Relaxed structures: CrPt3

Films of CrPt3 with (311) faces were cut to different thicknesses. Each has the bulk's composition, and bare surfaces. The in-plane lattice was held at the bulk's, and all atoms relaxed.

The (311) surface of CrPt3 (Pm-3m), 3.5 Å film, spin-polarized, relaxed in PBEsol:
12
Lattice="9.4588 0 0 -1.5765 5.2285 0 0 0 15.3286" pbc="T T F"
Pt 2.319 0.699 6.559
Pt 7.005 0.67 6.608
Pt 6.207 3.314 6.608
Cr 1.514 3.308 6.674
Pt 0 1.426 7.664
Cr 4.729 1.426 7.664
Pt -0.788 4.04 7.664
Pt 3.941 4.04 7.664
Pt 2.454 2.182 8.721
Pt 1.675 4.767 8.721
Cr 6.369 4.772 8.655
Pt 7.139 2.153 8.77

The (311) surface of CrPt3 (Pm-3m), 4.7 Å film, spin-polarized, relaxed in PBEsol:
16
Lattice="9.4588 0 0 -1.5765 5.2285 0 0 0 16.4929" pbc="T T F"
Pt 6.822 0.624 6.674
Pt 6.03 3.251 6.674
Pt 2.38 0.718 7.031
Cr 1.463 3.293 7.007
Pt -0.179 1.384 7.186
Pt -0.961 3.976 7.186
Pt 3.664 3.957 7.538
Cr 4.679 1.411 7.733
Cr 6.356 4.768 8.76
Pt 7.371 2.222 8.955
Pt 2.537 2.203 9.307
Pt 1.756 4.795 9.307
Pt 0.773 0.233 9.461
Cr 0.113 2.886 9.486
Pt 5.79 0.327 9.819
Pt 5.005 2.928 9.819

The (311) surface of CrPt3 (Pm-3m), 5.8 Å film, spin-polarized, relaxed in PBEsol:
20
Lattice="9.4588 0 0 -1.5765 5.2285 0 0 0 17.6572" pbc="T T F"
Pt 2.373 0.715 6.583
Cr 1.434 3.284 6.633
Pt 6.976 0.628 6.697
Pt 6.16 3.333 6.697
Pt 3.699 3.967 7.311
Pt -0.047 1.406 7.616
Pt -0.838 4.031 7.616
Cr 4.686 1.413 7.654
Pt 2.365 2.139 8.829
Pt 7.094 2.139 8.829
Pt 1.576 4.753 8.829
Cr 6.306 4.753 8.829
Pt 5.567 0.247 10.042
Cr 0.044 2.865 10.003
Pt 4.776 2.871 10.042
Pt 1.03 0.311 10.346
Pt 8.028 0.945 10.961
Cr 3.295 0.993 11.024
Pt 7.212 3.65 10.961
Pt 2.357 3.562 11.074

The (311) surface of CrPt3 (Pm-3m), 7.0 Å film, spin-polarized, relaxed in PBEsol:
24
Lattice="9.4588 0 0 -1.5765 5.2285 0 0 0 18.8215" pbc="T T F"
Pt 2.404 0.725 6.591
Pt 6.974 0.645 6.718
Cr 1.507 3.306 6.659
Pt 6.168 3.318 6.718
Pt 3.755 3.984 7.498
Pt -0.035 1.433 7.581
Cr 4.663 1.406 7.579
Pt -0.814 4.015 7.581
Pt 2.344 2.136 8.895
Pt 7.163 2.16 8.885
Pt 1.558 4.744 8.895
Cr 6.304 4.753 8.861
Pt 0.719 0.217 9.936
Pt 5.539 0.24 9.926
Pt 4.748 2.861 9.926
Cr 0.001 2.852 9.96
Pt 7.918 0.944 11.24
Cr 3.219 0.971 11.243
Pt 7.119 3.59 11.24
Pt 2.551 3.621 11.323
Pt 0.908 1.732 12.103
Pt 0.138 4.287 12.103
Pt 5.478 1.652 12.23
Cr 4.798 4.299 12.162
